Al2NP (P-6m2)

The starting structure is that of BN (P-6m2), with B replaced by Al and half of the N replaced by P in one ordered arrangement.

How was it computed?
Quantum ESPRESSO relaxed the cell in PBE+D3(BJ), with GBRV 1.5 ultrasoft PBE pseudopotentials, cutoffs of 50 Ry for the orbitals and 400 Ry for the density, and Gaussian smearing of 0.1 eV. A copy was also relaxed with the machine-learned potential MACE-MPA-0+D3(BJ).

Computing times, on virtual CPUs of a shared server
Method | k-points | One run
PBE+D3(BJ) (Quantum ESPRESSO) | 11×11×7 | 66 s on 1 CPU
r2SCAN+D3(BJ) (VASP) | 11×11×7 | not given
MACE-MPA-0+D3(BJ) | n/a | under 1 s on 1 CPU
One run is the wall time to compute the 4-atom cell from scratch, at fixed geometry with those k-points, plus any analysis of its bands, orbitals and charges, which differs between methods.

A machine-learned potential finds that this structure, once disturbed, distorts and gains at least 629 meV per atom. The formation energy's elemental references include orthorhombic P.

What does the calculation predict?
Property | PBE+D3(BJ) | MACE-MPA-0+D3(BJ)
Formation energy (eV/atom) | 0.042 | −0.105
Volume per atom (Å³) | 15.99 | 15.68
Highest TO phonon at Γ (cm⁻¹) | 717 | 699

It has no band gap in PBE+D3(BJ).

What is known of its stability?
At 0 K, PBE+D3(BJ) finds it unstable against strain. In PBE+D3(BJ) it is unstable against its elements.

Where are the atoms?
The crystal is hexagonal (P-6m2). Its primitive cell in POSCAR format:
Al2NP
1.0
3.6524 0 0
-1.8262 3.1631 0
0 0 5.5368
N Al P
1 2 1
Direct
0.3333 0.6667 0.5
0.6667 0.3333 0
0 0 0.5
0 0 0